Computed properties of Mg5SSe2Te2 (Imm2)

This crystal was modelled from Cd5SSe2Te2 (Imm2; itself made from CdSe by substitution) by replacing Cd by Mg.

r2SCAN: meta-GGA DFT (VASP), gave the structure
PBE0: hybrid DFT (VASP), at the r2SCAN geometry
PBEsol: plane-wave DFT (VASP), relaxed for itself

Computing times, on virtual CPUs of a shared Intel Xeon server
Method | k-points | One run
r2SCAN (VASP) | 7×7×7 | 4.9 min on 4 CPUs
PBEsol (VASP) | 7×7×7 | 3.7 min on 1 CPU
PBE0 (VASP) | 4×4×4 | 3 min on 16 CPUs
One run is the wall time to compute the 10-atom cell from scratch, at fixed geometry with those k-points, plus any analysis of its bands, orbitals and charges, which differs between methods.

Spin-orbit coupling is left out of the properties listed below, though the crystal holds Te. The formation energy's elemental references include the S8 molecule.

data_Mg5SSe2Te2
_symmetry_space_group_name_H-M 'Imm2'
_symmetry_Int_Tables_number 44
_cell_length_a 4.324
_cell_length_b 4.326
_cell_length_c 30.103
_cell_angle_alpha 90
_cell_angle_beta 90
_cell_angle_gamma 90
loop_
_atom_site_label
_atom_site_fract_x
_atom_site_fract_y
_atom_site_fract_z
S1 0.5 0 0.0458
Se1 0.5 0 0.2488
Se2 0.5 0 0.4578
Mg1 0 0 0.0046
Mg2 0 0 0.5876
Mg3 0 0 0.2009
Mg4 0 0 0.7966
Mg5 0 0 0.4102
Te1 0 0.5 0.1443
Te2 0 0.5 0.3534

Property | r2SCAN | PBE0 | PBEsol
Band gap (eV) | 2.56 | 3.49 | 1.90
Formation energy (eV/atom) | −1.312 | n/a | −1.072
Volume per atom (Å³) | 28.16 | n/a | 28.01
Harmonic-mean electron mass (m_e) | 0.257 | n/a | 0.209

In r2SCAN the gap is indirect; the valence edge is mainly Te p; the conduction edge is mainly Mg s and Se s.

At 0 K, the machine-learned potential PET-OMAD-S+D3(BJ) finds no imaginary vibration in a supercell of 40 atoms.